Relaxed structures: CaHBr2

In CaHBr2, one Br atom in 16 (site 2 of 2) was replaced by Cl or I. All runs used one cell of 32 atoms, in which the atoms and the lattice relaxed.

Cl substituting for Br (site 2 of 2) in CaHBr2 (P-1), 1 in 16, relaxed in PBEsol:
32
Lattice="2.4014 -3.6421 -8.9665 8.3745 -7.275 -0.1964 -8.3939 -7.2593 0.1613" pbc="T T T"
Ca 3.43 -16.389 -9.016
Ca 3.44 -9.097 -8.997
Ca -0.745 -9.084 -8.91
Br 9.743 -10.313 -7.577
Br 3.467 -13.942 -7.493
Br 5.567 -10.331 -7.508
Br -0.735 -13.919 -7.398
Br 1.376 -10.328 -7.42
Br -0.704 -6.652 -7.379
Br 3.478 -6.678 -7.443
Br -2.802 -10.303 -7.31
H 3.046 -9.373 -4.65
H 7.269 -9.36 -4.687
H -1.146 -9.363 -4.566
H -5.356 -9.355 -4.459
H 7.751 -8.796 -4.525
H -0.661 -8.818 -4.355
H 3.529 -8.822 -4.448
H -4.866 -8.81 -4.255
Br 3.089 -11.533 -1.657
Br 5.209 -7.86 -1.701
Br -1.095 -11.53 -1.569
Br 1.004 -7.859 -1.617
Br 3.092 -4.234 -1.636
Br -3.202 -7.851 -1.522
Br -1.079 -4.23 -1.545
Cl -7.377 -7.851 -1.191
Ca 3.134 -9.095 -0.125
Ca 5.223 -5.45 -0.124
Ca -1.065 -9.091 -0.038
Ca -1.026 -1.798 -0.004
Ca -5.28 -9.061 0.067

Cl substituting for Br (site 2 of 2) in CaHBr2 (P-1), 1 in 16, relaxed in r2SCAN:
32
Lattice="2.3131 -3.645 -8.9918 8.4795 -7.3636 -0.0529 -8.4985 -7.3479 0.0848" pbc="T T T"
Br 3.37 -14.07 -7.455
Br 5.498 -10.411 -7.463
Br 9.724 -10.393 -7.474
Br -0.881 -14.051 -7.415
Br -2.977 -10.381 -7.37
Br 1.253 -10.41 -7.431
Br -0.856 -6.696 -7.428
Br 3.381 -6.722 -7.433
H 3.022 -9.475 -4.564
H -5.553 -9.385 -4.487
H -1.234 -9.424 -4.543
H 7.377 -9.395 -4.517
H -0.7 -8.929 -4.399
H 3.51 -8.926 -4.446
H 7.856 -8.838 -4.414
H -5.023 -8.889 -4.326
Br 3.146 -11.687 -1.574
Br 1.037 -7.971 -1.577
Br 5.297 -7.974 -1.604
Br 3.149 -4.293 -1.585
Br -1.087 -11.684 -1.543
Br -3.227 -7.965 -1.535
Br -1.073 -4.291 -1.55
Cl -7.452 -7.964 -1.253
Ca 1.04 -12.909 0.02
Ca -5.347 -9.178 0.045
Ca -1.079 -9.209 -0.015
Ca 3.173 -9.212 -0.045
Ca -3.187 -5.515 0.032
Ca 1.051 -5.527 0.001
Ca 5.287 -5.523 -0.039
Ca -1.04 -1.827 -0.006

I substituting for Br (site 2 of 2) in CaHBr2 (P-1), 1 in 16, relaxed in PBEsol:
32
Lattice="2.3549 -3.834 -9.1117 8.4195 -7.312 -0.2864 -8.4447 -7.2971 -0.0389" pbc="T T T"
Ca 3.388 -16.576 -9.388
Ca 1.292 -12.942 -9.264
Ca 5.498 -12.948 -9.329
Ca 7.626 -9.316 -9.269
Ca 3.399 -9.303 -9.209
Ca -0.824 -9.31 -9.146
Br 3.417 -14.195 -7.774
Br 9.769 -10.589 -7.827
Br -0.795 -14.203 -7.725
Br 1.312 -10.551 -7.657
Br 5.529 -10.556 -7.722
Br 3.431 -6.869 -7.667
Br -2.928 -10.581 -7.645
Br -0.794 -6.899 -7.559
H 7.031 -9.563 -5.005
H -0.813 -8.867 -4.768
H 3.499 -8.879 -4.768
H 3.061 -9.498 -4.74
H -4.748 -8.984 -4.716
H 7.505 -9.028 -4.744
H -5.103 -9.649 -4.628
H -1.147 -9.53 -4.607
I -7.419 -7.844 -1.938
Br -1.106 -11.501 -1.75
Br 3.131 -11.507 -1.812
Br 5.21 -7.865 -1.775
Br -3.167 -7.857 -1.654
Br 1.019 -7.861 -1.699
Br 3.145 -4.259 -1.661
Br -1.097 -4.252 -1.595
Ca -5.251 -9.138 -0.14
Ca -1.087 -1.837 -0.032

I substituting for Br (site 2 of 2) in CaHBr2 (P-1), 1 in 16, relaxed in r2SCAN:
32
Lattice="2.2975 -3.852 -9.1729 8.5283 -7.4095 -0.1807 -8.553 -7.3906 -0.0954" pbc="T T T"
Ca 3.347 -16.755 -9.401
Ca 1.224 -13.075 -9.299
Ca 5.484 -13.081 -9.328
Ca 7.638 -9.403 -9.258
Ca -0.918 -9.393 -9.222
Ca 3.357 -9.389 -9.248
Br -0.909 -14.345 -7.774
Br 3.362 -14.342 -7.784
Br 9.796 -10.686 -7.792
Br -3.063 -10.674 -7.736
Br 5.496 -10.652 -7.728
Br 1.229 -10.643 -7.702
Br 3.375 -6.917 -7.71
Br -0.901 -6.945 -7.64
H 7.06 -9.717 -4.923
H -4.876 -9.103 -4.776
H 3.469 -8.969 -4.754
H -5.136 -9.796 -4.711
H -1.206 -9.644 -4.666
H 3.096 -9.609 -4.697
H 7.463 -9.131 -4.714
H -0.874 -8.982 -4.726
I -7.492 -7.946 -2.003
Br 3.19 -11.655 -1.749
Br -1.105 -11.649 -1.723
Br -3.186 -7.963 -1.663
Br 1.048 -7.97 -1.668
Br 5.292 -7.969 -1.703
Br -1.094 -4.309 -1.601
Br 3.207 -4.318 -1.623
Ca -5.315 -9.252 -0.165
Ca -1.098 -1.855 -0.043
